Relaxed structures: Cd2Zn3S3Se2

In Cd2Zn3S3Se2, every Cd atom was replaced by Mg or Hg. Each began in the structure of Cd2Zn3S3Se2, and the atoms and the lattice relaxed within its symmetry.

Mg2Zn3S3Se2 (Cm), held on the lattice of Cd2Zn3S3Se2, relaxed in PBE (VASP):
{"group": "Cm", "cell": {"a": 7.016, "b": 4.051, "c": 16.933, "beta": 97.93}, "sites": [["Mg", "2a", 0.1374, 0, 0.4123], ["Mg", "2a", 0.4961, 0.5, 0.9883], ["S", "2a", 0.2165, 0, 0.6496], ["S", "2a", 0.446, 0.5, 0.8379], ["S", "2a", 0.4872, 0, 0.4618], ["Se", "2a", 0.0846, 0, 0.2535], ["Se", "2a", 0.1831, 0.5, 0.0494], ["Zn", "2a", 0.0349, 0.5, 0.6048], ["Zn", "2a", 0.2333, 0.5, 0.1997], ["Zn", "2a", 0.2642, 0, 0.7927]]}
